Relaxed structures: Ta2N

One point defect at a time was put into Ta2N: N vacancy (site 1 of 2); N vacancy (site 2 of 2); O interstitial. The perfect cell has 27 atoms. Its lattice was held, and the atoms relaxed.

A neutral N vacancy (site 2 of 2) in Ta2N (P-31m), 27-atom cell, relaxed in PBE (VASP):
{"group": "R-3m", "cell": {"a": 9.207, "c": 14.883}, "sites": [["N", "6c", 0, 0, 0.3337], ["N", "18g", 0, 0.3352, 0.5], ["Ta", "18h", 0.1093, 0.5546, 0.7475], ["Ta", "18h", 0.1105, 0.5552, 0.0826], ["Ta", "18h", 0.1106, 0.2211, 0.7493]]}

A neutral O interstitial in Ta2N (P-31m), 27-atom cell, relaxed in PBE (VASP):
{"group": "R32", "cell": {"a": 9.207, "c": 14.883}, "sites": [["N", "3b", 0, 0, 0.5], ["N", "6c", 0, 0, 0.1717], ["N", "9d", 0, 0.3272, 0], ["N", "9e", 0, 0.6694, 0.5], ["O", "3a", 0, 0, 0], ["Ta", "18f", 0.1066, 0.2208, 0.4155], ["Ta", "18f", 0.1085, 0.5566, 0.7538], ["Ta", "18f", 0.1094, 0.8857, 0.746]]}
